Relaxed structures: Li2MnCoAs2

Biaxial strain was applied to Li2MnCoAs2 in the (001) plane. Positive strain is tensile. The atoms and the rest of the lattice relaxed, so that the only stress is the imposed one.

Li2MnCoAs2 (P-4m2), -2.4% biaxial strain in the (001) plane, spin-polarized, relaxed in PBE (Quantum ESPRESSO) (doubtful):
{"group": "P-4m2", "cell": {"a": 3.725, "c": 6.369}, "sites": [["As", "2g", 0, 0.5, 0.2394], ["Co", "1b", 0.5, 0.5, 0], ["Li", "2g", 0, 0.5, 0.663], ["Mn", "1a", 0, 0, 0]]}

Li2MnCoAs2 (P-4m2), -1.2% biaxial strain in the (001) plane, spin-polarized, relaxed in PBE (Quantum ESPRESSO) (doubtful):
{"group": "P-4m2", "cell": {"a": 3.771, "c": 6.314}, "sites": [["As", "2g", 0, 0.5, 0.2374], ["Co", "1b", 0.5, 0.5, 0], ["Li", "2g", 0, 0.5, 0.664], ["Mn", "1a", 0, 0, 0]]}

Li2MnCoAs2 (P-4m2), +1.2% biaxial strain in the (001) plane, spin-polarized, relaxed in PBE (Quantum ESPRESSO) (doubtful):
{"group": "P-4m2", "cell": {"a": 3.862, "c": 6.202}, "sites": [["As", "2g", 0, 0.5, 0.2329], ["Co", "1b", 0.5, 0.5, 0], ["Li", "2g", 0, 0.5, 0.6656], ["Mn", "1a", 0, 0, 0]]}

Li2MnCoAs2 (P-4m2), +2.4% biaxial strain in the (001) plane, spin-polarized, relaxed in PBE (Quantum ESPRESSO) (doubtful):
{"group": "P-4m2", "cell": {"a": 3.908, "c": 6.155}, "sites": [["As", "2g", 0, 0.5, 0.2311], ["Co", "1b", 0.5, 0.5, 0], ["Li", "2g", 0, 0.5, 0.6665], ["Mn", "1a", 0, 0, 0]]}

Li2MnCoAs2 (P-4m2), +2.4% biaxial strain in the (001) plane, other dimensions held, spin-polarized, relaxed in PBE (Quantum ESPRESSO) (doubtful):
{"group": "P-4m2", "cell": {"a": 3.908, "c": 6.255}, "sites": [["As", "2g", 0, 0.5, 0.2296], ["Co", "1b", 0.5, 0.5, 0], ["Li", "2g", 0, 0.5, 0.6658], ["Mn", "1a", 0, 0, 0]]}
